Relaxed structures: ScPdAg

Films of ScPdAg were cut with (001) or (010) faces. Each has the bulk's composition, and bare surfaces. Indices refer to the conventional cell of the ordered crystal (Cmcm). The in-plane lattice was held at the bulk's, and all atoms relaxed.

ScPdAg (Cmcm), relaxed in PBEsol (our DFT code):
{"group": "Cmcm", "cell": {"a": 3.497, "b": 13.661, "c": 4.273}, "sites": [["Ag", "4c", 0, 0.2408, 0.25], ["Pd", "4c", 0, 0.4277, 0.75], ["Sc", "4c", 0, 0.0895, 0.75]]}

ScPdAg (Cmcm), relaxed in r2SCAN+SOC (our DFT code):
{"group": "Cmcm", "cell": {"a": 3.505, "b": 13.855, "c": 4.323}, "sites": [["Ag", "4c", 0, 0.2399, 0.25], ["Pd", "4c", 0, 0.4283, 0.75], ["Sc", "4c", 0, 0.089, 0.75]]}

ScPdAg (Cmcm), relaxed in vdW-DF-cx (SIESTA):
{"group": "Cmcm", "cell": {"a": 3.475, "b": 13.728, "c": 4.318}, "sites": [["Ag", "4c", 0, 0.2402, 0.25], ["Pd", "4c", 0, 0.4282, 0.75], ["Sc", "4c", 0, 0.0889, 0.75]]}

The (001) surface of ScPdAg (Cmcm), 10.7 Å film, relaxed in r2SCAN (our DFT code):
15
Lattice="7.1512 0.0229 0 -0.8684 3.3927 0 0 0 21.5451" pbc="T T F"
Ag 3.156 0.808 6.385
Sc 5.142 3.124 6.505
Pd 0.518 1.94 6.561
Sc 1.206 0.309 8.612
Pd 5.749 1.471 8.591
Ag 3.086 2.597 8.582
Ag 3.224 0.825 10.773
Pd 0.531 1.943 10.773
Sc 5.084 3.109 10.773
Sc 1.206 0.309 12.933
Pd 5.749 1.471 12.954
Ag 3.086 2.597 12.963
Pd 0.518 1.94 14.984
Sc 5.142 3.124 15.04
Ag 3.156 0.808 15.16

The (001) surface of ScPdAg (Cmcm), 10.7 Å film, relaxed in PBEsol (our DFT code):
15
Lattice="7.0505 0 0 -0.867 3.3873 0 0 0 21.5451" pbc="T T F"
Ag 3.113 0.797 6.454
Sc 5.06 3.1 6.541
Pd 0.513 1.936 6.616
Sc 1.195 0.306 8.641
Pd 5.649 1.446 8.608
Ag 3.028 2.58 8.613
Ag 3.186 0.815 10.773
Pd 0.517 1.937 10.773
Sc 4.996 3.083 10.773
Sc 1.195 0.306 12.904
Pd 5.649 1.446 12.937
Ag 3.028 2.58 12.932
Pd 0.513 1.936 14.929
Sc 5.06 3.1 15.004
Ag 3.113 0.797 15.091

The (001) surface of ScPdAg (Cmcm), 10.7 Å film, relaxed in r2SCAN+SOC (our DFT code):
15
Lattice="7.1458 0.0201 0 -0.8691 3.3954 0 0 0 21.5451" pbc="T T F"
Ag 3.155 0.808 6.39
Sc 5.137 3.124 6.506
Pd 0.519 1.942 6.563
Sc 1.204 0.308 8.613
Pd 5.742 1.47 8.59
Ag 3.081 2.598 8.584
Ag 3.221 0.824 10.773
Pd 0.529 1.944 10.773
Sc 5.078 3.109 10.773
Sc 1.204 0.308 12.932
Pd 5.742 1.47 12.955
Ag 3.081 2.598 12.961
Pd 0.519 1.942 14.982
Sc 5.137 3.124 15.04
Ag 3.155 0.808 15.156

The (001) surface of ScPdAg (Cmcm), 10.7 Å film, relaxed in vdW-DF-cx (SIESTA):
15
Lattice="7.0799 0.0182 0 -0.8619 3.3672 0 0 0 21.5451" pbc="T T F"
Ag 3.142 0.804 6.372
Sc 5.081 3.094 6.507
Pd 0.511 1.925 6.575
Sc 1.195 0.306 8.622
Pd 5.687 1.456 8.605
Ag 3.044 2.573 8.582
Ag 3.197 0.818 10.773
Pd 0.525 1.928 10.773
Sc 5.028 3.081 10.773
Sc 1.195 0.306 12.923
Pd 5.687 1.456 12.94
Ag 3.044 2.573 12.963
Pd 0.511 1.925 14.97
Sc 5.081 3.094 15.038
Ag 3.142 0.804 15.174

The (010) surface of ScPdAg (Cmcm), 13.7 Å film, relaxed in r2SCAN (our DFT code):
12
Lattice="4.3254 0 0 0 3.5021 0 0 0 24.6841" pbc="T T F"
Sc 1.081 0 6.515
Pd 3.244 1.751 6.675
Ag 3.244 0 8.811
Ag 1.081 1.751 8.95
Sc 3.244 1.751 11.123
Pd 1.081 0 11.334
Pd 3.244 0 13.35
Sc 1.081 1.751 13.561
Ag 3.244 1.751 15.734
Ag 1.081 0 15.873
Pd 1.081 1.751 18.01
Sc 3.244 0 18.169

The (010) surface of ScPdAg (Cmcm), 13.7 Å film, relaxed in PBEsol (our DFT code):
12
Lattice="4.2725 0 0 0 3.4965 0 0 0 24.6841" pbc="T T F"
Sc 1.068 0 6.619
Pd 3.204 1.748 6.759
Ag 3.204 0 8.874
Ag 1.068 1.748 8.996
Sc 3.204 1.748 11.135
Pd 1.068 0 11.34
Pd 3.204 0 13.345
Sc 1.068 1.748 13.549
Ag 3.204 1.748 15.688
Ag 1.068 0 15.81
Pd 1.068 1.748 17.925
Sc 3.204 0 18.065

The (010) surface of ScPdAg (Cmcm), 13.7 Å film, relaxed in r2SCAN+SOC (our DFT code):
12
Lattice="4.3228 0 0 0 3.5048 0 0 0 24.6841" pbc="T T F"
Sc 1.081 0 6.521
Pd 3.242 1.752 6.682
Ag 3.242 0 8.816
Ag 1.081 1.752 8.951
Sc 3.242 1.752 11.124
Pd 1.081 0 11.333
Pd 3.242 0 13.351
Sc 1.081 1.752 13.56
Ag 3.242 1.752 15.733
Ag 1.081 0 15.868
Pd 1.081 1.752 18.002
Sc 3.242 0 18.163

The (010) surface of ScPdAg (Cmcm), 13.7 Å film, relaxed in vdW-DF-cx (SIESTA):
12
Lattice="4.3178 0 0 0 3.4758 0 0 0 24.6841" pbc="T T F"
Sc 1.079 0 6.583
Pd 3.238 1.738 6.707
Ag 3.238 0 8.852
Ag 1.079 1.738 8.982
Sc 3.238 1.738 11.137
Pd 1.079 0 11.34
Pd 3.238 0 13.344
Sc 1.079 1.738 13.548
Ag 3.238 1.738 15.702
Ag 1.079 0 15.832
Pd 1.079 1.738 17.977
Sc 3.238 0 18.101
